Relaxed structures: Sn2S3Se

The amount of Al in Sn2S3Se was varied, by putting it in place of one Sn atom (next to 5 S and 1 Se) in cells of 24 and 12 atoms. In each cell the atoms and the lattice relaxed.

Sn2S3Se (Imm2), relaxed in PBEsol (GPAW):
{"group": "Imm2", "cell": {"a": 7.352, "b": 7.459, "c": 10.447}, "sites": [["S", "4c", 0.2445, 0.5, 0.6242], ["S", "4d", 0, 0.2415, 0.8732], ["S", "4d", 0, 0.2572, 0.3797], ["Se", "4c", 0.2383, 0.5, 0.1201], ["Sn", "4c", 0.2485, 0.5, 0.3773], ["Sn", "4d", 0, 0.2527, 0.6255]]}

Al substituting for Sn (next to 5 S and 1 Se) in Sn2S3Se (Imm2), 12.5% Al, spin-polarized, relaxed in PBEsol (GPAW):
24
Lattice="-7.0757 0 0.0611 0 -7.5543 0 -0.0841 0 10.4241" pbc="T T T"
Se -5.433 -3.777 1.275
S -1.703 0 1.326
Sn -3.496 -5.728 1.399
Se -1.62 -3.777 1.36
Sn -3.496 -1.826 1.399
S -5.296 0 1.354
S -3.479 -5.529 3.928
S -0.113 -5.536 3.938
S -3.479 -2.025 3.928
S -0.113 -2.018 3.938
Sn -5.345 -3.777 3.982
Al -1.781 -3.777 3.973
S -1.881 -3.777 6.425
Sn -0.107 -5.589 6.465
Sn -0.107 -1.965 6.465
Se -5.277 0 6.49
Se -1.998 0 6.458
S -5.367 -3.777 6.577
S -0.077 -5.724 9.072
S -0.077 -1.83 9.072
S -3.611 -5.716 9.238
S -3.611 -1.838 9.238
Sn -5.373 0 9.184
Sn -1.851 0 9.155

Al substituting for Sn (next to 5 S and 1 Se) in Sn2S3Se (Imm2), 25% Al, relaxed in PBEsol (GPAW):
12
Lattice="-6.9766 0 0.1494 -3.3808 3.7731 -5.0659 3.5958 -3.7731 -5.2153" pbc="T T T"
S -5.077 0 -8.96
S -1.488 0 -8.91
S -3.261 -2.019 -6.371
S 0.046 -2.008 -6.399
S -3.261 2.019 -6.371
S -6.93 2.008 -6.25
Se -1.853 0 -3.927
Sn 0.08 -1.964 -3.85
Se -5.009 0 -3.725
Sn -6.897 1.964 -3.7
Sn -1.728 0 -1.218
Al -5.192 0 -1.11

Al substituting for Sn (next to 5 S and 1 Se) in Sn2S3Se (Imm2), 25% Al, relaxed in r2SCAN (VASP):
12
Lattice="-7.0543 0 0.1335 -3.4314 3.8055 -5.125 3.623 -3.8055 -5.2584" pbc="T T T"
S -5.129 0 -9.071
S -1.55 0 -9.024
S -3.321 -2.061 -6.467
S -3.321 2.061 -6.467
S 0.035 -2.054 -6.44
S -7.019 2.054 -6.307
Se -1.836 0 -3.952
Sn 0.073 -1.99 -3.891
Se -5.122 0 -3.757
Sn -6.981 1.99 -3.757
Sn -1.75 0 -1.238
Al -5.255 0 -1.128
